Computed properties of Pt2STe (R3m)

The starting structure is that of PtTe (R-3m), with 1/2 of the Te replaced by S in one ordered arrangement.

Method
VASP relaxed the cell in PBE+D3(BJ), with PBE PAW potentials (S, Te, Pt), a 450 eV cutoff, Gaussian smearing of 0.1 eV.

Computing times, on virtual CPUs of a shared server
Method | k-points | One run
PBE+D3(BJ) (VASP) | 11×11×11 | 83 s on 1 CPU
One run is the wall time to compute the 4-atom cell from scratch, at fixed geometry with those k-points, plus any analysis of its bands, orbitals and charges, which differs between methods.

The density of states is a broadened average over interpolated bands, and can be 20% or more from the value at the Fermi level itself. The formation energy's elemental references include the S8 molecule. The Fermi velocity is from interpolated bands, which at times puts it 10 to 20% too low.

Structure
The crystal is trigonal (R3m). Its primitive cell in extended XYZ format, in Å:
4
Lattice="-3.7565 0 0 1.8782 -3.2532 0 1.8782 1.0844 6.3994" pbc="T T T"
S 0 -2.169 4.553
Te 0 0 2.084
Pt -1.878 -1.084 0.689
Pt 1.878 -1.084 5.473

Properties
Property | PBE+D3(BJ)
Formation energy (eV/atom) | −0.283
Volume per atom (Å³) | 19.55
Density of states at E_F (states/eV per atom) | 0.53
Mean Fermi velocity (10⁵ m/s) | 6.5

It has no band gap in PBE+D3(BJ), and the states at the Fermi level are mainly Pt d and S p.

Stability
At 0 K, local-orbital LDA in the program SIESTA finds no imaginary vibration at the zone centre.